Relaxed structures: MgGeN2

In MgGeN2, one Ge atom in 8 was replaced by Mn, Pd or Cd. All runs used one cell of 32 atoms, in which the atoms and the lattice relaxed.

Mn substituting for Ge in MgGeN2 (Pna21), 1 in 8, spin-polarized, relaxed in r2SCAN (VASP):
32
Lattice="-5.5273 -0.0252 -5.144 5.5267 0.04 -5.1431 -0.0389 -6.6172 5.1529" pbc="T T T"
Mg -0.464 -0.819 -7.705
N -0.405 -4.032 -5.796
N 2.22 -2.265 -5.594
N -0.559 -0.949 -5.603
Mg 0.44 -5.786 -5.131
Mn 0.399 -2.476 -5.128
Ge -2.374 -0.849 -5.105
Ge 3.206 -0.775 -5.107
N 0.303 -2.637 -3.288
N -5.21 -2.642 -3.241
N -2.439 -0.725 -3.245
N 3.118 -0.674 -3.241
N 3.287 -4.234 -3.065
N 0.52 -5.676 -3.035
N -2.253 -4.258 -3.028
Mg 2.274 -2.463 -2.618
Mg -0.47 -0.822 -2.605
Ge -3.207 -5.79 -2.518
Ge 2.323 -5.753 -2.521
Ge -0.45 -4.157 -2.529
Mg -3.26 -2.49 -2.548
N -3.129 -5.909 -0.66
N 2.397 -5.866 -0.664
N -0.356 -4.009 -0.671
N 2.187 -2.338 -0.505
N -0.527 -0.938 -0.496
Mg 0.448 -5.802 0.008
Mg -2.32 -4.119 -0.007
Mg 3.196 -4.089 0.019
Ge 0.398 -2.472 0.04
N 0.523 -5.67 2.102
Ge -0.449 -4.153 2.625

Mn substituting for Ge in MgGeN2 (Pna21), 1 in 8, spin-polarized, relaxed in PBEsol (VASP):
32
Lattice="-5.4995 -0.0153 -5.1394 5.5114 0.0486 -5.1521 -0.044 -6.6586 5.1669" pbc="T T T"
Mg -0.444 -0.811 -7.7
N -0.363 -4.033 -5.78
N 2.192 -2.255 -5.603
N -0.528 -0.932 -5.601
Mg 0.441 -5.814 -5.122
Mn 0.393 -2.471 -5.12
Ge -2.349 -0.839 -5.106
Ge 3.191 -0.766 -5.116
N 0.287 -2.671 -3.3
N -5.189 -2.651 -3.235
N -2.426 -0.72 -3.245
N 3.104 -0.675 -3.248
N 3.278 -4.249 -3.055
N 0.521 -5.702 -3.025
N -2.247 -4.28 -3.015
Mg 2.266 -2.472 -2.621
Mg -0.456 -0.83 -2.613
Ge -3.19 -5.817 -2.505
Ge 2.324 -5.776 -2.515
Ge -0.447 -4.185 -2.515
Mg -3.24 -2.496 -2.543
N 2.401 -5.886 -0.656
N -0.358 -4.026 -0.658
N -3.11 -5.941 -0.646
N 2.185 -2.345 -0.505
N -0.528 -0.952 -0.499
Mg 0.445 -5.82 0.019
Mg -2.331 -4.132 0.005
Mg 3.193 -4.1 0.026
Ge 0.395 -2.486 0.042
N 0.514 -5.703 2.116
Ge -0.44 -4.175 2.635

Pd substituting for Ge in MgGeN2 (Pna21), 1 in 8, spin-polarized, relaxed in r2SCAN (VASP):
32
Lattice="-5.5301 -0.0128 -5.1608 5.5762 -0.0141 -5.2097 -0.0222 -6.6191 5.1681" pbc="T T T"
Mg -0.442 -0.855 -7.783
N -0.358 -4.164 -5.916
N 2.44 -2.38 -5.774
N -0.624 -0.841 -5.668
Mg 0.516 -5.828 -5.171
Ge 3.266 -0.832 -5.166
Pd 0.495 -2.412 -5.148
Ge -2.4 -0.83 -5.124
N -5.21 -2.632 -3.257
N -2.46 -0.706 -3.265
N 3.126 -0.729 -3.298
N 0.283 -2.594 -3.17
N 0.563 -5.691 -3.075
N -2.215 -4.306 -3.09
N 3.333 -4.281 -3.126
Ge -3.19 -5.822 -2.571
Ge 2.37 -5.798 -2.568
Mg -3.229 -2.526 -2.626
Mg 2.31 -2.508 -2.61
Mg -0.494 -0.787 -2.578
Ge -0.431 -4.189 -2.544
N -3.136 -5.916 -0.705
N 2.454 -5.928 -0.71
N -0.319 -4.034 -0.684
N 2.211 -2.368 -0.491
N -0.509 -0.929 -0.466
Mg 0.507 -5.806 -0.017
Mg -2.28 -4.164 -0.013
Mg 3.266 -4.131 -0.024
Ge 0.408 -2.484 0.034
N 0.551 -5.687 2.053
Ge -0.427 -4.174 2.608

Pd substituting for Ge in MgGeN2 (Pna21), 1 in 8, spin-polarized, relaxed in PBEsol (VASP):
32
Lattice="-5.505 -0.0103 -5.1549 5.5696 -0.0063 -5.224 -0.0347 -6.6493 5.1789" pbc="T T T"
Mg -0.418 -0.859 -7.775
N -0.316 -4.156 -5.908
N 2.421 -2.366 -5.793
N -0.593 -0.845 -5.663
Mg 0.519 -5.851 -5.167
Ge 3.261 -0.822 -5.177
Pd 0.516 -2.423 -5.142
Ge -2.375 -0.829 -5.124
N -5.195 -2.644 -3.256
N -2.453 -0.704 -3.265
N 3.117 -0.73 -3.307
N 0.254 -2.616 -3.18
N 0.56 -5.714 -3.068
N -2.214 -4.328 -3.084
N 3.324 -4.289 -3.124
Ge -3.179 -5.846 -2.561
Ge 2.367 -5.814 -2.569
Mg -3.213 -2.534 -2.631
Mg 2.295 -2.513 -2.617
Mg -0.486 -0.79 -2.583
Ge -0.432 -4.211 -2.537
N -3.121 -5.943 -0.695
N 2.458 -5.939 -0.709
N -0.322 -4.049 -0.677
N 2.208 -2.373 -0.494
N -0.508 -0.937 -0.468
Mg 0.504 -5.826 -0.009
Mg -2.289 -4.173 -0.006
Mg 3.267 -4.136 -0.026
Ge 0.404 -2.495 0.031
N 0.536 -5.709 2.066
Ge -0.426 -4.186 2.618

Cd substituting for Ge in MgGeN2 (Pna21), 1 in 8, spin-polarized, relaxed in r2SCAN (VASP):
32
Lattice="-5.5914 -0.0269 -5.2151 5.5781 0.0149 -5.2009 -0.0182 -6.6528 5.2003" pbc="T T T"
Mg -0.497 -0.827 -7.857
N -0.507 -4.266 -5.985
N 2.503 -2.352 -5.766
N -0.73 -0.72 -5.789
Cd 0.419 -2.511 -5.265
Mg 0.438 -5.84 -5.183
Ge -2.459 -0.816 -5.167
Ge 3.265 -0.799 -5.171
N -5.268 -2.673 -3.282
N -2.479 -0.708 -3.301
N 3.126 -0.697 -3.302
N 0.541 -5.697 -3.087
N -2.24 -4.319 -3.089
N 3.312 -4.294 -3.135
N 0.326 -2.609 -3.031
Ge -3.242 -5.841 -2.591
Ge 2.347 -5.806 -2.561
Mg -3.263 -2.524 -2.643
Mg 2.346 -2.499 -2.585
Mg -0.504 -0.781 -2.578
Ge -0.447 -4.205 -2.518
N 2.414 -5.954 -0.698
N -3.211 -5.929 -0.719
N -0.331 -4.047 -0.654
N 2.223 -2.363 -0.454
N -0.498 -0.932 -0.453
Mg 0.475 -5.835 -0.009
Mg -2.304 -4.189 -0.012
Mg 3.228 -4.171 0.013
Ge 0.41 -2.493 0.055
N 0.561 -5.717 2.061
Ge -0.456 -4.221 2.609

Cd substituting for Ge in MgGeN2 (Pna21), 1 in 8, spin-polarized, relaxed in PBEsol (VASP):
32
Lattice="-5.5817 -0.0146 -5.2113 5.579 0.0159 -5.2085 -0.0168 -6.6691 5.2107" pbc="T T T"
Mg -0.485 -0.821 -7.849
N -0.484 -4.252 -5.984
N 2.496 -2.353 -5.771
N -0.719 -0.731 -5.788
Mg 0.447 -5.84 -5.167
Cd 0.423 -2.483 -5.232
Ge -2.446 -0.805 -5.174
Ge 3.265 -0.804 -5.178
N -5.257 -2.665 -3.282
N -2.473 -0.7 -3.303
N 3.122 -0.7 -3.306
N 0.55 -5.703 -3.072
N -2.23 -4.324 -3.08
N 3.321 -4.298 -3.129
N 0.324 -2.623 -3.048
Ge -3.229 -5.844 -2.581
Ge 2.358 -5.814 -2.557
Mg -3.253 -2.522 -2.636
Mg 2.338 -2.504 -2.59
Mg -0.494 -0.793 -2.582
Ge -0.437 -4.202 -2.508
N 2.434 -5.961 -0.692
N -3.209 -5.934 -0.709
N -0.327 -4.058 -0.641
N 2.222 -2.366 -0.456
N -0.497 -0.933 -0.451
Mg 0.479 -5.851 -0.01
Mg -2.307 -4.188 -0.01
Mg 3.23 -4.166 0.021
Ge 0.41 -2.497 0.05
N 0.563 -5.73 2.069
Ge -0.444 -4.223 2.604
